Relaxed structures: GaAl4P2As3

In GaAl4P2As3, every Al atom was replaced by In or Sb. Each began in the structure of GaAl4P2As3, and the atoms and the lattice relaxed within its symmetry.

GaAl4P2As3 (Imm2), relaxed in SOGGA (VASP):
{"group": "Imm2", "cell": {"a": 3.944, "b": 3.945, "c": 27.869}, "sites": [["Al", "2a", 0, 0, 0.4029], ["Al", "2a", 0, 0, 0.6017], ["Al", "2a", 0, 0, 0.7997], ["Al", "2a", 0, 0, 0.9987], ["As", "2b", 0, 0.5, 0.0502], ["As", "2b", 0, 0.5, 0.2482], ["As", "2b", 0, 0.5, 0.8513], ["Ga", "2a", 0, 0, 0.197], ["P", "2b", 0, 0.5, 0.4508], ["P", "2b", 0, 0.5, 0.6494]]}

GaAl4P2As3 (Imm2), relaxed in LDA (CP2K):
{"group": "Imm2", "cell": {"a": 3.922, "b": 3.923, "c": 27.716}, "sites": [["Al", "2a", 0, 0, 0.4027], ["Al", "2a", 0, 0, 0.6015], ["Al", "2a", 0, 0, 0.7998], ["Al", "2a", 0, 0, 0.9988], ["As", "2b", 0, 0.5, 0.0502], ["As", "2b", 0, 0.5, 0.2486], ["As", "2b", 0, 0.5, 0.8513], ["Ga", "2a", 0, 0, 0.1971], ["P", "2b", 0, 0.5, 0.4507], ["P", "2b", 0, 0.5, 0.6492]]}

GaIn4P2As3 (Imm2), relaxed in r2SCAN (our DFT code):
{"group": "Imm2", "cell": {"a": 4.186, "b": 4.196, "c": 29.808}, "sites": [["As", "2a", 0, 0, 0.0528], ["As", "2a", 0, 0, 0.2426], ["As", "2a", 0, 0, 0.8484], ["Ga", "2b", 0, 0.5, 0.1975], ["In", "2b", 0, 0.5, 0.0002], ["In", "2b", 0, 0.5, 0.4012], ["In", "2b", 0, 0.5, 0.6056], ["In", "2b", 0, 0.5, 0.7957], ["P", "2a", 0, 0, 0.4506], ["P", "2a", 0, 0, 0.6553]]}

GaIn4P2As3 (Imm2), relaxed in PBEsol (our DFT code):
{"group": "Imm2", "cell": {"a": 4.172, "b": 4.183, "c": 29.679}, "sites": [["As", "2b", 0, 0.5, 0.0528], ["As", "2b", 0, 0.5, 0.2426], ["As", "2b", 0, 0.5, 0.8484], ["Ga", "2a", 0, 0, 0.1974], ["In", "2a", 0, 0, 0.0002], ["In", "2a", 0, 0, 0.4014], ["In", "2a", 0, 0, 0.6056], ["In", "2a", 0, 0, 0.7958], ["P", "2b", 0, 0.5, 0.4507], ["P", "2b", 0, 0.5, 0.6552]]}

GaIn4P2As3 (Imm2), relaxed in SOGGA (VASP):
{"group": "Imm2", "cell": {"a": 4.158, "b": 4.169, "c": 29.575}, "sites": [["As", "2a", 0, 0, 0.0529], ["As", "2a", 0, 0, 0.2424], ["As", "2a", 0, 0, 0.8484], ["Ga", "2b", 0, 0.5, 0.1973], ["In", "2b", 0, 0.5, 0.0002], ["In", "2b", 0, 0.5, 0.4014], ["In", "2b", 0, 0.5, 0.6058], ["In", "2b", 0, 0.5, 0.7957], ["P", "2a", 0, 0, 0.4507], ["P", "2a", 0, 0, 0.6553]]}

GaSb4P2As3 (Imm2), unstable to distortion according to a learned potential, relaxed in PBEsol (our DFT code):
{"group": "Imm2", "cell": {"a": 3.871, "b": 3.891, "c": 36.104}, "sites": [["As", "2b", 0, 0.5, 0.0547], ["As", "2b", 0, 0.5, 0.2381], ["As", "2b", 0, 0.5, 0.8463], ["Ga", "2a", 0, 0, 0.1974], ["P", "2b", 0, 0.5, 0.4505], ["P", "2b", 0, 0.5, 0.6602], ["Sb", "2a", 0, 0, 0.0005], ["Sb", "2a", 0, 0, 0.4006], ["Sb", "2a", 0, 0, 0.6111], ["Sb", "2a", 0, 0, 0.7906]]}

GaSb4P2As3 (Imm2), unstable to distortion according to a learned potential, relaxed in SOGGA (VASP):
{"group": "Imm2", "cell": {"a": 3.827, "b": 3.844, "c": 36.184}, "sites": [["As", "2b", 0, 0.5, 0.0548], ["As", "2b", 0, 0.5, 0.2381], ["As", "2b", 0, 0.5, 0.8463], ["Ga", "2a", 0, 0, 0.1973], ["P", "2b", 0, 0.5, 0.4505], ["P", "2b", 0, 0.5, 0.6601], ["Sb", "2a", 0, 0, 0.0005], ["Sb", "2a", 0, 0, 0.4006], ["Sb", "2a", 0, 0, 0.6109], ["Sb", "2a", 0, 0, 0.7908]]}

GaSb4P2As3 (Imm2), unstable to distortion according to a learned potential, relaxed in LDA (CP2K):
{"group": "Imm2", "cell": {"a": 3.855, "b": 3.876, "c": 35.907}, "sites": [["As", "2b", 0, 0.5, 0.0548], ["As", "2b", 0, 0.5, 0.238], ["As", "2b", 0, 0.5, 0.8461], ["Ga", "2a", 0, 0, 0.1975], ["P", "2b", 0, 0.5, 0.4505], ["P", "2b", 0, 0.5, 0.6604], ["Sb", "2a", 0, 0, 0.0005], ["Sb", "2a", 0, 0, 0.4005], ["Sb", "2a", 0, 0, 0.6111], ["Sb", "2a", 0, 0, 0.7905]]}
